Relaxed structures: NbMo4

Films of NbMo4 with (100) faces were cut to different thicknesses. Each has the bulk's composition, and bare surfaces. Indices refer to the conventional cell of the ordered crystal (I4/m). On the cubic axes of the simpler crystal in which Nb and Mo aren't told apart, (100) is of the type {210}. The in-plane lattice was held at the bulk's, and all atoms relaxed.

NbMo4 (I4/m), relaxed in r2SCAN+rVV10:
{"group": "I4/m", "cell": {"a": 7.09, "c": 3.169}, "sites": [["Mo", "8h", 0.1001, 0.6969, 0], ["Nb", "2b", 0, 0, 0.5]]}

The (100) surface of NbMo4 (I4/m), 3.5 Å film, relaxed in r2SCAN:
5
Lattice="7.1065 0 0 0 3.1773 0 0 0 15.7846" pbc="T T F"
Mo 6.01 0 6.939
Mo 1.362 1.589 7.083
Nb 3.553 0 7.892
Mo 5.745 1.589 8.701
Mo 1.096 0 8.846

The (100) surface of NbMo4 (I4/m), 3.5 Å film, relaxed in PBEsol:
5
Lattice="7.0565 0 0 0 3.1543 0 0 0 15.7846" pbc="T T F"
Mo 5.979 0 6.933
Mo 1.349 1.577 7.087
Nb 3.528 0 7.892
Mo 5.708 1.577 8.697
Mo 1.077 0 8.852

The (100) surface of NbMo4 (I4/m), 3.5 Å film, relaxed in r2SCAN+rVV10:
5
Lattice="7.0904 0 0 0 3.1693 0 0 0 15.7846" pbc="T T F"
Mo 6 0 6.932
Mo 1.356 1.585 7.085
Nb 3.545 0 7.892
Mo 5.734 1.585 8.7
Mo 1.09 0 8.852

The (100) surface of NbMo4 (I4/m), 7.1 Å film, relaxed in r2SCAN:
10
Lattice="7.1065 0 0 0 3.1773 0 0 0 19.3137" pbc="T T F"
Mo 6.427 0 6.756
Mo 1.292 1.589 7.253
Nb 3.49 0 7.74
Mo 5.706 1.589 8.615
Mo 0.726 0 9.364
Mo 2.827 1.589 9.949
Mo 4.954 0 10.699
Nb 0.063 1.589 11.574
Mo 2.262 0 12.061
Mo 4.233 1.589 12.558

The (100) surface of NbMo4 (I4/m), 7.1 Å film, relaxed in PBEsol:
10
Lattice="7.0565 0 0 0 3.1543 0 0 0 19.3137" pbc="T T F"
Mo 6.384 0 6.778
Mo 1.294 1.577 7.267
Nb 3.467 0 7.75
Mo 5.658 1.577 8.631
Mo 0.719 0 9.364
Mo 2.81 1.577 9.95
Mo 4.926 0 10.683
Nb 0.061 1.577 11.564
Mo 2.234 0 12.047
Mo 4.201 1.577 12.536

The (100) surface of NbMo4 (I4/m), 7.1 Å film, relaxed in r2SCAN+rVV10:
10
Lattice="7.0904 0 0 0 3.1693 0 0 0 19.3137" pbc="T T F"
Mo 6.408 0 6.756
Mo 1.29 1.585 7.254
Nb 3.486 0 7.741
Mo 5.692 1.585 8.621
Mo 0.725 0 9.362
Mo 2.82 1.585 9.951
Mo 4.944 0 10.693
Nb 0.059 1.585 11.573
Mo 2.255 0 12.06
Mo 4.227 1.585 12.558

The (100) surface of NbMo4 (I4/m), 10.6 Å film, relaxed in r2SCAN:
15
Lattice="7.1065 0 0 0 3.1773 0 0 0 22.8428" pbc="T T F"
Mo 6.505 0 6.697
Mo 1.315 1.589 7.239
Nb 3.508 0 7.791
Mo 5.69 1.589 8.588
Mo 0.739 0 9.311
Mo 2.862 1.589 9.999
Mo 4.942 0 10.704
Nb 0 1.589 11.421
Mo 2.165 0 12.138
Mo 4.244 1.589 12.844
Mo 6.368 0 13.531
Mo 1.416 1.589 14.255
Nb 3.599 0 15.052
Mo 5.792 1.589 15.604
Mo 0.601 0 16.146

The (100) surface of NbMo4 (I4/m), 10.6 Å film, relaxed in PBEsol:
15
Lattice="7.0565 0 0 0 3.1543 0 0 0 22.8428" pbc="T T F"
Mo 6.45 0 6.733
Mo 1.308 1.577 7.267
Nb 3.485 0 7.816
Mo 5.643 1.577 8.614
Mo 0.733 0 9.326
Mo 2.844 1.577 10.008
Mo 4.91 0 10.715
Nb 0 1.577 11.421
Mo 2.146 0 12.128
Mo 4.213 1.577 12.835
Mo 6.324 0 13.517
Mo 1.413 1.577 14.229
Nb 3.572 0 15.027
Mo 5.748 1.577 15.576
Mo 0.607 0 16.11

The (100) surface of NbMo4 (I4/m), 10.6 Å film, relaxed in r2SCAN+rVV10:
15
Lattice="7.0904 0 0 0 3.1693 0 0 0 22.8428" pbc="T T F"
Mo 6.485 0 6.704
Mo 1.312 1.585 7.243
Nb 3.502 0 7.793
Mo 5.677 1.585 8.596
Mo 0.737 0 9.315
Mo 2.855 1.585 10.002
Mo 4.931 0 10.707
Nb 0 1.585 11.421
Mo 2.16 0 12.136
Mo 4.235 1.585 12.841
Mo 6.353 0 13.527
Mo 1.413 1.585 14.247
Nb 3.589 0 15.05
Mo 5.778 1.585 15.6
Mo 0.606 0 16.139
